Relaxed structures: HgGeSe

In HgGeSe, every Hg atom was replaced by Zn or Cd. Each began in the structure of HgGeSe, and the atoms and the lattice relaxed within its symmetry.

HgGeSe (P3m1), relaxed in rev-vdW-DF2 (VASP) (doubtful: two programs disagree under rev-vdW-DF2):
{"group": "P3m1", "cell": {"a": 3.95, "c": 5.704}, "sites": [["Ge", "1b", "1/3", "2/3", 0.3486], ["Hg", "1a", 0, 0, 0.9937], ["Se", "1c", "2/3", "1/3", 0.5839]]}

HgGeSe (P3m1), relaxed in LDA (GPAW):
{"group": "P3m1", "cell": {"a": 3.815, "c": 5.274}, "sites": [["Ge", "1b", "1/3", "2/3", 0.3325], ["Hg", "1a", 0, 0, 0.9876], ["Se", "1c", "2/3", "1/3", 0.6061]]}

ZnGeSe (P3m1), relaxed in rev-vdW-DF2 (VASP):
{"group": "P3m1", "cell": {"a": 3.749, "c": 4.937}, "sites": [["Ge", "1b", "1/3", "2/3", 0.3038], ["Se", "1c", "2/3", "1/3", 0.653], ["Zn", "1a", 0, 0, 0.9693]]}

ZnGeSe (P3m1), relaxed in LDA (SIESTA):
{"group": "P3m1", "cell": {"a": 3.679, "c": 4.884}, "sites": [["Ge", "1b", "1/3", "2/3", 0.2974], ["Se", "1c", "2/3", "1/3", 0.6605], ["Zn", "1a", 0, 0, 0.9683]]}

CdGeSe (P3m1), relaxed in rev-vdW-DF2 (VASP) (doubtful: two programs disagree under rev-vdW-DF2):
{"group": "P3m1", "cell": {"a": 3.889, "c": 5.368}, "sites": [["Cd", "1a", 0, 0, 0.9755], ["Ge", "1b", "1/3", "2/3", 0.3325], ["Se", "1c", "2/3", "1/3", 0.6182]]}

CdGeSe (P3m1), relaxed in LDA (GPAW):
{"group": "P3m1", "cell": {"a": 3.756, "c": 5.183}, "sites": [["Cd", "1a", 0, 0, 0.9754], ["Ge", "1b", "1/3", "2/3", 0.3229], ["Se", "1c", "2/3", "1/3", 0.6279]]}

ZnGeSe (P3m1), held on the lattice of HgGeSe, relaxed in r2SCAN+rVV10 (VASP):
{"group": "P3m1", "cell": {"a": 3.901, "c": 5.698}, "sites": [["Ge", "1b", "1/3", "2/3", 0.3335], ["Se", "1c", "2/3", "1/3", 0.5815], ["Zn", "1a", 0, 0, 0.0113]]}

ZnGeSe (P3m1), held on the lattice of HgGeSe, relaxed in rev-vdW-DF2 (VASP):
{"group": "P3m1", "cell": {"a": 3.95, "c": 5.708}, "sites": [["Ge", "1b", "1/3", "2/3", 0.3404], ["Se", "1c", "2/3", "1/3", 0.5849], ["Zn", "1a", 0, 0, 0.0008]]}

ZnGeSe (P3m1), held on the lattice of HgGeSe, relaxed in LDA (SIESTA):
{"group": "P3m1", "cell": {"a": 3.846, "c": 5.207}, "sites": [["Ge", "1b", "1/3", "2/3", 0.3123], ["Se", "1c", "2/3", "1/3", 0.654], ["Zn", "1a", 0, 0, 0.9599]]}
